Relaxed structures: In7As2Sb5

One point defect at a time was put into In7As2Sb5: Sb-on-As antisite; In vacancy (site 1 of 4); Sb vacancy (site 2 of 3). The perfect cell has 42 atoms. Its lattice was held, and the atoms relaxed.

In7As2Sb5 (C2/m), relaxed in r2SCAN:
{"group": "C2/m", "cell": {"a": 7.252, "b": 4.187, "c": 24.717, "beta": 95.61}, "sites": [["As", "4i", 0.213, 0, 0.6393], ["In", "2a", 0, 0, 0], ["In", "4i", 0.0671, 0.5, 0.7009], ["In", "4i", 0.1416, 0, 0.4248], ["In", "4i", 0.2162, 0.5, 0.1492], ["Sb", "2d", 0, 0.5, 0.5], ["Sb", "4i", 0.0735, 0, 0.221], ["Sb", "4i", 0.1421, 0.5, 0.926]]}

In7As2Sb5 (C2/m), relaxed in PBEsol:
{"group": "C2/m", "cell": {"a": 7.178, "b": 4.144, "c": 24.626, "beta": 95.58}, "sites": [["As", "4i", 0.213, 0, 0.639], ["In", "2a", 0, 0, 0], ["In", "4i", 0.0667, 0.5, 0.7007], ["In", "4i", 0.1413, 0, 0.4245], ["In", "4i", 0.2164, 0.5, 0.1492], ["Sb", "2d", 0, 0.5, 0.5], ["Sb", "4i", 0.0741, 0, 0.2216], ["Sb", "4i", 0.1417, 0.5, 0.9259]]}

In7As2Sb5 (C2/m), relaxed in r2SCAN+rVV10:
{"group": "C2/m", "cell": {"a": 7.211, "b": 4.163, "c": 24.605, "beta": 95.61}, "sites": [["As", "4i", 0.2131, 0, 0.6392], ["In", "2a", 0, 0, 0], ["In", "4i", 0.0672, 0.5, 0.7011], ["In", "4i", 0.1416, 0, 0.4248], ["In", "4i", 0.2162, 0.5, 0.1491], ["Sb", "2d", 0, 0.5, 0.5], ["Sb", "4i", 0.0736, 0, 0.2211], ["Sb", "4i", 0.142, 0.5, 0.926]]}

A neutral Sb-on-As antisite in In7As2Sb5 (C2/m), 42-atom cell, relaxed in r2SCAN:
42
Lattice="-6.2805 -3.626 0 0 -7.2521 0 2.0935 1.2087 24.5987" pbc="T T T"
Sb -4.179 -4.83 1.799
Sb -0.003 -4.837 1.792
Sb -2.097 -1.21 1.792
In -4.188 -9.668 3.645
In -2.092 -6.045 3.645
In 0.001 -2.417 3.6
Sb -4.204 -7.243 5.397
Sb -2.078 -3.617 5.398
Sb -0.001 -0.019 5.397
In -2.208 -8.395 7.293
In 0 -4.967 7.293
In -4.069 -4.766 7.294
As -4.187 -9.667 8.879
As -2.091 -6.044 8.879
Sb 0.001 -2.417 8.863
In -4.087 -7.307 10.509
In 0.003 -7.138 10.509
In -2.191 -3.683 10.509
Sb -4.207 -4.846 12.334
Sb 0.001 -4.808 12.339
Sb -2.069 -1.221 12.339
In -4.188 -9.667 14.169
In -2.092 -6.046 14.169
In 0.001 -2.417 14.22
As -2.098 -3.629 15.743
As -4.184 -7.249 15.752
As 0.004 0.001 15.752
In -4.193 -4.838 17.27
In -0.001 -4.828 17.266
In -2.089 -1.213 17.266
Sb -4.189 -9.668 19.167
Sb -2.093 -6.046 19.167
Sb -0.005 -2.42 19.175
In -4.19 -7.25 20.929
In -2.097 -3.628 20.929
In 0 -0.003 20.929
Sb -2.095 -8.461 22.776
Sb -4.186 -4.834 22.763
Sb -0.001 -4.836 22.776
In -2.102 -6.04 24.583
In 0.007 -2.413 24.58
In 2.092 1.2 24.583

A neutral Sb-on-As antisite in In7As2Sb5 (C2/m), 42-atom cell, relaxed in PBEsol:
42
Lattice="-6.2163 -3.589 0 0 -7.178 0 2.0721 1.1963 24.5091" pbc="T T T"
Sb -2.092 -8.368 1.79
Sb -4.126 -4.775 1.793
Sb -0.005 -4.806 1.79
In -4.147 -9.569 3.642
In -2.072 -5.985 3.642
In -0.001 -2.393 3.559
Sb -4.183 -7.155 5.392
Sb -2.043 -3.572 5.391
Sb 0 -0.045 5.392
In -2.187 -8.312 7.267
In -0.003 -4.916 7.267
In -4.03 -4.719 7.271
As -4.144 -9.568 8.85
As -2.07 -5.983 8.85
Sb 0 -2.393 8.843
In -4.04 -7.234 10.467
In 0.004 -7.06 10.467
In -2.176 -3.649 10.465
Sb -4.177 -4.804 12.292
Sb -0.003 -4.74 12.292
Sb -2.034 -1.221 12.292
In -4.145 -9.569 14.118
In -2.071 -5.983 14.118
In -0.001 -2.393 14.19
As -4.132 -7.182 15.685
As 0.003 -7.166 15.685
As -2.081 -3.594 15.687
In -4.152 -4.79 17.194
In 0.003 -4.775 17.199
In -2.061 -1.199 17.199
Sb -2.075 -5.977 19.085
Sb -4.142 -2.397 19.085
Sb 0.005 -2.39 19.094
In -4.142 -7.187 20.856
In -0.006 -7.171 20.856
In -2.068 -3.587 20.855
Sb -4.146 -4.786 22.67
Sb -0.001 -4.782 22.693
Sb -2.07 -1.199 22.693
In -2.089 -5.974 24.492
In 0.016 -2.384 24.495
In 2.07 1.178 24.492

A neutral In vacancy (site 1 of 4) in In7As2Sb5 (C2/m), 42-atom cell, relaxed in r2SCAN:
41
Lattice="-6.2805 -3.626 0 0 -7.2521 0 2.0935 1.2087 24.5987" pbc="T T T"
In -4.124 -7.37 0.006
In -2.164 -3.513 0.006
Sb -0.079 -5.502 1.173
Sb -4.803 -4.569 1.173
Sb -2.455 -8.668 2.013
In -1.786 -6.058 3.536
In 0.15 -2.142 3.536
In -4.01 -9.566 4.171
Sb -3.998 -6.899 5.225
Sb -1.689 -3.641 5.204
Sb 0.124 0.071 5.446
In -2.062 -8.427 7.349
In -4.17 -4.851 7.423
In -0.01 -4.792 7.414
As -4.127 -9.622 8.783
As -2.049 -6.007 8.873
As 0.037 -2.38 8.874
In -4.179 -7.238 10.47
In -0.003 -7.241 10.474
In -2.089 -3.608 10.471
Sb -2.103 -8.453 12.305
Sb -4.2 -4.82 12.305
Sb -0.006 -4.833 12.305
In -4.203 -9.666 14.136
In -2.116 -6.048 14.14
In -0.025 -2.417 14.139
As -4.248 -7.276 15.737
As -2.152 -3.643 15.736
As -0.079 -7.285 15.827
In -4.189 -4.862 17.187
In -0.039 -4.809 17.196
In -2.146 -8.476 17.262
Sb -4.318 -2.493 19.164
Sb -2.501 -6.034 19.386
Sb -0.197 -2.779 19.406
In -0.185 -7.358 20.439
In -4.335 -7.53 21.074
In -2.414 -3.622 21.074
Sb -1.741 -8.255 22.597
Sb 0.61 -5.104 23.438
Sb -4.116 -4.172 23.437

A neutral In vacancy (site 1 of 4) in In7As2Sb5 (C2/m), 42-atom cell, relaxed in PBEsol:
41
Lattice="-6.2163 -3.589 0 0 -7.178 0 2.0721 1.1963 24.5091" pbc="T T T"
In -4.081 -7.296 0.006
In -2.131 -3.496 0.006
Sb -0.058 -5.45 1.223
Sb -4.733 -4.527 1.226
Sb -2.342 -1.364 1.991
In -1.982 -5.937 3.488
In 0.087 -2.315 3.509
In -4.181 -9.582 3.875
Sb -4.103 -7.026 5.287
Sb -1.926 -3.627 5.28
Sb -0.046 -7.187 5.365
In -2.08 -8.368 7.316
In -4.124 -4.759 7.3
In 0.023 -4.758 7.302
As -4.113 -9.54 8.791
As -2.04 -5.96 8.812
As 0.024 -2.355 8.814
In -0.013 -7.171 10.392
In -4.134 -7.147 10.397
In -2.052 -3.578 10.396
Sb -2.08 -8.369 12.26
Sb -4.16 -4.766 12.26
Sb -0.003 -4.788 12.26
In -4.151 -9.56 14.128
In -2.112 -5.98 14.124
In -0.027 -2.409 14.125
As -4.186 -7.199 15.708
As -0.05 -7.194 15.73
As -2.123 -3.595 15.707
In -2.081 -8.369 17.205
In -4.184 -4.794 17.221
In -0.042 -4.796 17.218
Sb -4.12 -9.54 19.155
Sb -2.232 -5.946 19.233
Sb -0.047 -2.543 19.241
In 0.021 -7.156 20.646
In -4.236 -7.238 21.033
In -2.19 -3.629 21.012
Sb -1.799 -1.05 22.53
Sb 0.598 -5.071 23.298
Sb -4.08 -4.151 23.295

A neutral Sb vacancy (site 2 of 3) in In7As2Sb5 (C2/m), 42-atom cell, relaxed in r2SCAN:
41
Lattice="-6.2805 -3.626 0 0 -7.2521 0 2.0935 1.2087 24.5987" pbc="T T T"
In -4.183 -7.253 0.038
In -2.092 -3.622 0.038
Sb -0.019 -4.931 1.872
Sb -4.28 -4.803 1.872
Sb -2.046 -1.182 1.866
In -2.208 -5.982 3.566
In -0.004 -2.548 3.566
In -4.1 -2.367 3.583
Sb -4.186 -7.24 5.443
Sb -2.082 -3.631 5.443
In -4.077 -4.892 7.41
In 0.006 -4.711 7.41
In -2.178 -1.257 7.401
As -1.987 -6.082 8.805
As -4.253 -2.456 8.796
As 0.02 -2.306 8.805
In -4.19 -7.255 10.459
In -2.098 -3.627 10.459
In 0.01 0.006 10.5
Sb -4.189 -4.847 12.277
Sb -0.011 -4.83 12.277
Sb -2.11 -1.218 12.268
In -2.095 -6.046 14.164
In -4.184 -2.416 14.164
In -0.003 -2.417 14.164
As -4.189 -7.25 15.713
As -2.093 -3.629 15.713
As -0.002 -0.001 15.704
In -4.187 -4.836 17.252
In -0.001 -4.835 17.252
In -2.089 -1.206 17.253
Sb -2.092 -6.045 19.192
Sb -4.189 -2.419 19.152
Sb -0.001 -2.416 19.192
In -4.185 -7.274 20.936
In -2.111 -3.613 20.936
In 0.01 0.006 20.947
Sb -4.174 -4.847 22.798
Sb -0.004 -4.817 22.798
Sb -2.071 -1.195 22.809
In 2.085 1.204 24.543

A neutral Sb vacancy (site 2 of 3) in In7As2Sb5 (C2/m), 42-atom cell, relaxed in PBEsol:
41
Lattice="-6.2163 -3.589 0 0 -7.178 0 2.0721 1.1963 24.5091" pbc="T T T"
In -4.141 -7.184 0.039
In -2.075 -3.583 0.039
Sb -0.012 -4.853 1.857
Sb -4.208 -4.762 1.857
Sb -2.048 -1.182 1.881
In -2.142 -5.939 3.598
In 0.002 -2.475 3.598
In -4.116 -2.376 3.631
Sb -4.145 -7.163 5.437
Sb -2.059 -3.597 5.437
In -4.051 -4.833 7.364
In 0.005 -4.681 7.364
In -2.142 -1.237 7.353
As -1.973 -6.024 8.788
As -4.214 -2.433 8.775
As 0.013 -2.285 8.788
In -4.138 -7.177 10.373
In -2.068 -3.584 10.373
In 0.013 0.007 10.458
Sb -4.128 -4.801 12.228
Sb -0.006 -4.763 12.228
Sb -2.091 -1.207 12.224
In -2.065 -5.988 14.107
In -4.145 -2.393 14.109
In -0.002 -2.383 14.107
As -4.14 -7.17 15.649
As -2.063 -3.589 15.649
As 0.007 0.004 15.646
In -4.138 -4.791 17.179
In -0.002 -4.777 17.179
In -2.068 -1.194 17.18
Sb -2.071 -5.986 19.112
Sb -4.158 -2.4 19.062
Sb -0.003 -2.389 19.112
In -4.143 -7.204 20.861
In -2.094 -3.575 20.861
In 0.012 0.007 20.883
Sb -4.134 -4.805 22.712
Sb -0.012 -4.767 22.712
Sb -2.064 -1.192 22.723
In 2.049 1.183 24.487

A neutral Sb vacancy (site 2 of 3) in In7As2Sb5 (C2/m), 42-atom cell, relaxed in r2SCAN+rVV10:
41
Lattice="-6.245 -3.6056 0 0 -7.2111 0 2.0817 1.2019 24.4871" pbc="T T T"
In -4.161 -7.211 0.034
In -2.081 -3.603 0.034
Sb -0.014 -4.877 1.868
Sb -4.231 -4.785 1.868
Sb -2.056 -1.187 1.868
In -2.159 -5.97 3.571
In -0.005 -2.49 3.571
In -4.116 -2.376 3.595
Sb -4.165 -7.195 5.418
Sb -2.068 -3.615 5.418
In -2.15 -1.241 7.344
In -4.069 -4.854 7.358
In 0.007 -4.702 7.358
As -1.985 -6.046 8.764
As -4.222 -2.438 8.753
As 0.016 -2.302 8.764
In -4.164 -7.214 10.4
In -2.084 -3.604 10.4
In 0.011 0.006 10.442
Sb -4.162 -4.818 12.216
Sb -0.009 -4.801 12.216
Sb -2.095 -1.21 12.211
In -2.082 -6.012 14.093
In -4.161 -2.402 14.093
In -0.002 -2.403 14.093
As -4.164 -7.208 15.64
As -2.079 -3.607 15.64
As 0 0 15.632
In -4.164 -4.809 17.174
In -0.002 -4.807 17.174
In -2.076 -1.199 17.177
Sb -2.082 -6.009 19.103
Sb -4.167 -2.406 19.059
Sb 0 -2.404 19.103
In -4.16 -7.232 20.847
In -2.098 -3.592 20.847
In 0.008 0.005 20.856
Sb -4.154 -4.814 22.697
Sb -0.001 -4.796 22.697
Sb -2.07 -1.195 22.71
In 2.069 1.194 24.465
